Relaxed structures: Mg4Pb8Se11I

A second I atom was put on Se sites at different distances from the first, in I-doped MgPb2Se3. All runs used one cell of 24 atoms, in which the atoms and the lattice relaxed.

Mg4Pb8Se11I (P-3m1), relaxed in r2SCAN (our DFT code):
{"group": "P-3m1", "cell": {"a": 8.351, "c": 10.762}, "sites": [["I", "1a", 0, 0, 0], ["Mg", "1b", 0, 0, 0.5], ["Mg", "3f", 0, 0.5, 0.5], ["Pb", "2d", "1/3", "2/3", 0.1738], ["Pb", "6i", 0.1758, 0.3517, 0.8102], ["Se", "2d", "1/3", "2/3", 0.6306], ["Se", "3e", 0, 0.5, 0], ["Se", "6i", 0.1668, 0.3336, 0.3629]]}

Mg4Pb8Se11I (P-3m1), relaxed in PBEsol (our DFT code):
{"group": "P-3m1", "cell": {"a": 8.293, "c": 10.59}, "sites": [["I", "1a", 0, 0, 0], ["Mg", "1b", 0, 0, 0.5], ["Mg", "3f", 0, 0.5, 0.5], ["Pb", "2d", "1/3", "2/3", 0.1754], ["Pb", "6i", 0.176, 0.352, 0.8115], ["Se", "2d", "1/3", "2/3", 0.6303], ["Se", "3e", 0, 0.5, 0], ["Se", "6i", 0.1667, 0.3334, 0.3618]]}

Mg4Pb8Se11I (P-3m1), relaxed in r2SCAN+SOC (our DFT code):
{"group": "P-3m1", "cell": {"a": 8.357, "c": 10.735}, "sites": [["I", "1a", 0, 0, 0], ["Mg", "1b", 0, 0, 0.5], ["Mg", "3f", 0, 0.5, 0.5], ["Pb", "2d", "1/3", "2/3", 0.1733], ["Pb", "6i", 0.1761, 0.3521, 0.8107], ["Se", "2d", "1/3", "2/3", 0.6302], ["Se", "3e", 0, 0.5, 0], ["Se", "6i", 0.1668, 0.3336, 0.3632]]}

Mg4Pb8Se11I (P-3m1), relaxed in vdW-DF (SIESTA):
{"group": "P-3m1", "cell": {"a": 8.598, "c": 11.075}, "sites": [["I", "1a", 0, 0, 0], ["Mg", "1b", 0, 0, 0.5], ["Mg", "3f", 0, 0.5, 0.5], ["Pb", "2d", "1/3", "2/3", 0.1747], ["Pb", "6i", 0.1753, 0.3506, 0.8101], ["Se", "2d", "1/3", "2/3", 0.6298], ["Se", "3e", 0, 0.5, 0], ["Se", "6i", 0.1669, 0.3337, 0.3651]]}

Mg2Pb4Se5I (P2/m), close pair, relaxed in r2SCAN (our DFT code):
{"group": "P2/m", "cell": {"a": 7.193, "b": 4.132, "c": 11.19, "beta": 90.07}, "sites": [["I", "1a", 0, 0, 0], ["Mg", "1c", 0, 0, 0.5], ["Mg", "1h", 0.5, 0.5, 0.5], ["Pb", "2m", 0.3566, 0, 0.185], ["Pb", "2n", 0.1864, 0.5, 0.7967], ["Se", "1e", 0.5, 0.5, 0], ["Se", "2m", 0.3333, 0, 0.6308], ["Se", "2n", 0.1686, 0.5, 0.3686]]}

Mg2Pb4Se5I (P2/m), close pair, relaxed in PBEsol (our DFT code):
{"group": "P2/m", "cell": {"a": 7.138, "b": 4.093, "c": 11.019, "beta": 90.21}, "sites": [["I", "1a", 0, 0, 0], ["Mg", "1c", 0, 0, 0.5], ["Mg", "1h", 0.5, 0.5, 0.5], ["Pb", "2m", 0.355, 0, 0.1858], ["Pb", "2n", 0.1872, 0.5, 0.7993], ["Se", "1e", 0.5, 0.5, 0], ["Se", "2m", 0.3337, 0, 0.6305], ["Se", "2n", 0.1675, 0.5, 0.3661]]}

Mg2Pb4Se5I (P2/m), close pair, relaxed in r2SCAN+SOC (our DFT code):
{"group": "P2/m", "cell": {"a": 7.236, "b": 4.132, "c": 11.131, "beta": 90.44}, "sites": [["I", "1a", 0, 0, 0], ["Mg", "1c", 0, 0, 0.5], ["Mg", "1h", 0.5, 0.5, 0.5], ["Pb", "2m", 0.357, 0, 0.1847], ["Pb", "2n", 0.1872, 0.5, 0.7973], ["Se", "1e", 0.5, 0.5, 0], ["Se", "2m", 0.3347, 0, 0.6299], ["Se", "2n", 0.1666, 0.5, 0.368]]}

Mg2Pb4Se5I (P2/m), close pair, relaxed in vdW-DF (SIESTA):
{"group": "P2/m", "cell": {"a": 7.414, "b": 4.268, "c": 11.491, "beta": 90.05}, "sites": [["I", "1a", 0, 0, 0], ["Mg", "1c", 0, 0, 0.5], ["Mg", "1h", 0.5, 0.5, 0.5], ["Pb", "2m", 0.3551, 0, 0.1859], ["Pb", "2n", 0.186, 0.5, 0.7975], ["Se", "1e", 0.5, 0.5, 0], ["Se", "2m", 0.3328, 0, 0.6301], ["Se", "2n", 0.1699, 0.5, 0.3712]]}

Mg2Pb4Se5I (P3m1), far pair, relaxed in r2SCAN (our DFT code):
{"group": "P3m1", "cell": {"a": 8.433, "c": 11.676}, "sites": [["I", "1a", 0, 0, 0.0164], ["I", "1b", "1/3", "2/3", 0.5642], ["Mg", "1a", 0, 0, 0.5481], ["Mg", "3d", 0.5276, 0.0552, 0.5103], ["Pb", "1b", "1/3", "2/3", 0.1944], ["Pb", "1c", "2/3", "1/3", 0.846], ["Pb", "3d", 0.2005, 0.4011, 0.842], ["Pb", "3d", 0.3345, 0.1673, 0.1943], ["Se", "1c", "2/3", "1/3", 0.3596], ["Se", "3d", 0.1639, 0.3279, 0.3283], ["Se", "3d", 0.3358, 0.1679, 0.6227], ["Se", "3d", 0.5042, 0.0084, 0.9928]]}

Mg2Pb4Se5I (P3m1), far pair, relaxed in PBEsol (our DFT code):
{"group": "P3m1", "cell": {"a": 8.311, "c": 10.975}, "sites": [["I", "1a", 0, 0, 0.9926], ["I", "1b", "1/3", "2/3", 0.5861], ["Mg", "1a", 0, 0, 0.5138], ["Mg", "3d", 0.5213, 0.0427, 0.4987], ["Pb", "1b", "1/3", "2/3", 0.1875], ["Pb", "1c", "2/3", "1/3", 0.8176], ["Pb", "3d", 0.1956, 0.3912, 0.8391], ["Pb", "3d", 0.3302, 0.1651, 0.1891], ["Se", "1c", "2/3", "1/3", 0.3467], ["Se", "3d", 0.1634, 0.3268, 0.3525], ["Se", "3d", 0.3384, 0.1692, 0.633], ["Se", "3d", 0.5046, 0.0091, 0.0061]]}

Mg2Pb4Se5I (P3m1), far pair, relaxed in r2SCAN+SOC (our DFT code):
{"group": "P3m1", "cell": {"a": 8.419, "c": 11.785}, "sites": [["I", "1a", 0, 0, 0.0168], ["I", "1b", "1/3", "2/3", 0.5631], ["Mg", "1a", 0, 0, 0.5521], ["Mg", "3d", 0.5281, 0.0561, 0.5114], ["Pb", "1b", "1/3", "2/3", 0.1942], ["Pb", "1c", "2/3", "1/3", 0.8497], ["Pb", "3d", 0.2006, 0.4012, 0.8421], ["Pb", "3d", 0.3346, 0.1673, 0.1949], ["Se", "1c", "2/3", "1/3", 0.3605], ["Se", "3d", 0.1644, 0.3289, 0.3263], ["Se", "3d", 0.3356, 0.1678, 0.6213], ["Se", "3d", 0.5039, 0.0078, 0.9919]]}

Mg2Pb4Se5I (P3m1), far pair, relaxed in vdW-DF (SIESTA):
{"group": "P3m1", "cell": {"a": 8.697, "c": 11.977}, "sites": [["I", "1a", 0, 0, 0.014], ["I", "1b", "1/3", "2/3", 0.564], ["Mg", "1a", 0, 0, 0.5464], ["Mg", "3d", 0.528, 0.0559, 0.5102], ["Pb", "1b", "1/3", "2/3", 0.1969], ["Pb", "1c", "2/3", "1/3", 0.8455], ["Pb", "3d", 0.1999, 0.3999, 0.8413], ["Pb", "3d", 0.3323, 0.1661, 0.1944], ["Se", "1c", "2/3", "1/3", 0.3599], ["Se", "3d", 0.1636, 0.3272, 0.331], ["Se", "3d", 0.336, 0.168, 0.621], ["Se", "3d", 0.5048, 0.0096, 0.9931]]}

MgPb2Se3 (P-3m1), relaxed in r2SCAN+SOC (our DFT code):
{"group": "P-3m1", "cell": {"a": 4.183, "c": 10.453}, "sites": [["Mg", "1b", 0, 0, 0.5], ["Pb", "2d", "1/3", "2/3", 0.8227], ["Se", "1a", 0, 0, 0], ["Se", "2d", "1/3", "2/3", 0.3612]]}

MgPb2Se3 (P-3m1), relaxed in vdW-DF (SIESTA):
{"group": "P-3m1", "cell": {"a": 4.307, "c": 10.77}, "sites": [["Mg", "1b", 0, 0, 0.5], ["Pb", "2d", "1/3", "2/3", 0.8217], ["Se", "1a", 0, 0, 0], ["Se", "2d", "1/3", "2/3", 0.3629]]}
